Relaxed structures: Mg3PAs

A uniaxial stress strained Mg3PAs along [001]. Positive strain is tensile. The atoms and the rest of the lattice relaxed, so that the only stress is the imposed one.

Mg3PAs (Cmme), -2.4% uniaxial strain along [001], relaxed in PBEsol (VASP):
{"group": "Cmme", "cell": {"a": 8.512, "b": 8.761, "c": 5.924}, "sites": [["As", "4f", 0.25, 0.25, 0.5], ["Mg", "4g", 0, 0.25, 0.2286], ["Mg", "8l", 0.25, 0, 0.2491], ["P", "4c", 0, 0, 0]]}

Mg3PAs (Cmme), -1.2% uniaxial strain along [001], relaxed in PBEsol (VASP):
{"group": "Cmme", "cell": {"a": 8.488, "b": 8.732, "c": 5.997}, "sites": [["As", "4f", 0.25, 0.25, 0.5], ["Mg", "4g", 0, 0.25, 0.229], ["Mg", "8l", 0.25, 0, 0.2491], ["P", "4c", 0, 0, 0]]}

Mg3PAs (Cmme), +1.2% uniaxial strain along [001], relaxed in PBEsol (VASP):
{"group": "Cmme", "cell": {"a": 8.444, "b": 8.678, "c": 6.142}, "sites": [["As", "4f", 0.25, 0.25, 0.5], ["Mg", "4g", 0, 0.25, 0.2298], ["Mg", "8l", 0.25, 0, 0.249], ["P", "4c", 0, 0, 0]]}

Mg3PAs (Cmme), +2.4% uniaxial strain along [001], relaxed in PBEsol (VASP):
{"group": "Cmme", "cell": {"a": 8.423, "b": 8.653, "c": 6.215}, "sites": [["As", "4f", 0.25, 0.25, 0.5], ["Mg", "4g", 0, 0.25, 0.2301], ["Mg", "8l", 0.25, 0, 0.249], ["P", "4c", 0, 0, 0]]}

Mg3PAs (Cmme), +2.4% uniaxial strain along [001], other dimensions held, relaxed in PBEsol (VASP):
{"group": "Cmme", "cell": {"a": 8.465, "b": 8.704, "c": 6.215}, "sites": [["As", "4f", 0.25, 0.25, 0.5], ["Mg", "4g", 0, 0.25, 0.2299], ["Mg", "8l", 0.25, 0, 0.249], ["P", "4c", 0, 0, 0]]}
